Computed properties of HfZrLiAg (P4mm)

This crystal was derived from HfZrAuAg (P4mm) by replacing Au by Li.

How was it computed?
r2SCAN: meta-GGA DFT, gave the structure
PBEsol: plane-wave DFT, relaxed for itself

Computing times, on virtual CPUs of a shared Intel Xeon server
Method | k-points | One run
r2SCAN | 10×10×6 | 88 s on 1 CPU
PBEsol | 10×10×6 | 57 s on 1 CPU
r2SCAN+SOC | 10×10×6 | 2 min on 1 CPU
HSE06 | 8×8×5 | 2.7 min on 2 CPUs
HISS | 8×8×5 | 2.4 min on 2 CPUs
One run is the wall time to compute the 4-atom cell from scratch, at fixed geometry with those k-points, plus any analysis of its bands, orbitals and charges, which differs between methods.

The cell's proportions changed by 33% as it relaxed. The plasma energy is the unscreened one, from the bands' slopes on the Fermi surface, which was sampled on a fine grid of its own, and not on the k-mesh. It is not the plasmon's energy, which is shifted by transitions between bands. Among metals that have been measured, Drude fits to optical data mostly come within 10% of such values for simple and noble metals. They are up to about 40% lower for transition metals and their compounds, and lower still for strongly correlated ones. The mean over directions is a root mean square. Spin-orbit coupling can matter with Hf: in tests on metals with 5d elements, it lowered the plasma energy by 5% typically and 17% at most. The product ρλ of resistivity and mean free path follows from the Fermi surface alone, which was sampled on a fine grid of its own, and not on the k-mesh. It assumes one mean free path λ for all electrons, and gives neither ρ nor λ by itself. The smaller it is, the less resistivity a thin film's or wire's surfaces add. As a guide to real films it is rough: among metals that have been measured, fits to resistivity against thickness match it for some, and are larger for most, at times tenfold. The mean over directions is a harmonic one. Spin-orbit coupling can matter with Hf: in tests on W and Pt, it raised ρλ by 10 to 25%.

Where are the atoms?
The crystal is tetragonal (P4mm). Its primitive cell in fractional coordinates:
a, b, c = 3.129, 3.129, 8.125 Å; α, β, γ = 90°, 90°, 90°
Zr 0.5 0.5 0.2835
Ag 0 0 0.5506
Hf 0 0 0.0262
Li 0.5 0.5 0.7379

What does the calculation predict?
Method | Formation energy (eV/atom) | Volume per atom (Å³) | Drude plasma energy (mean over directions), in eV | Resistivity times mean free path, ρλ (mean over directions), in 10⁻¹⁶ Ω m²
r2SCAN | −0.012 | 19.88 | 3.82 | 20.0
PBEsol | −0.029 | 18.96 | 4.14 | 15.3

It has no band gap in r2SCAN. It has none in HSE06 or HISS either. The machine-learned potential PET-MAD-S 1.6 has no result, as it relaxes the crystal to another structure.

What is known of its stability?
At 0 K, PBEsol finds an imaginary vibration in a supercell of 200 atoms, which may only come from too few k-points.